Relaxed structures: WN

One point defect at a time was put into WN: N vacancy; W vacancy (site 2 of 2); N interstitial. The perfect cell has 32 atoms. Its lattice was held, and the atoms relaxed.

A neutral N interstitial in WN (P63/mmc), 32-atom cell, relaxed in PBEsol (VASP):
33
Lattice="5.672 0 0 -2.836 4.9121 0 0 0 11.5072" pbc="T T T"
W 1.402 2.41 0.008
W 4.224 2.4 0.027
W -0.015 4.864 0.008
N 1.466 4.083 1.409
N -0.023 1.605 1.459
N 2.84 1.602 1.515
N -1.424 4.032 1.459
W 1.362 2.479 2.804
W 0.025 4.794 2.804
W 4.236 2.407 2.927
W -2.811 4.888 2.872
N 1.398 4.043 4.222
N 3.299 1.099 4.334
N 0.093 1.618 4.263
N 2.635 2.25 4.334
N -1.356 4.127 4.263
W -2.789 4.901 5.746
W -1.325 2.471 5.811
W 1.361 2.486 5.837
W 0.03 4.79 5.837
N 1.428 0.786 7.259
N 4.262 0.779 7.255
N 2.839 3.244 7.255
N -0.071 3.196 7.366
W 2.833 4.872 8.637
W 1.409 2.416 8.658
W 4.217 2.396 8.687
W -0.006 4.867 8.658
N 1.417 0.78 10.009
N 4.249 0.76 10.025
N 2.816 3.242 10.025
N -0.012 3.229 10.055
W 2.844 4.879 11.497
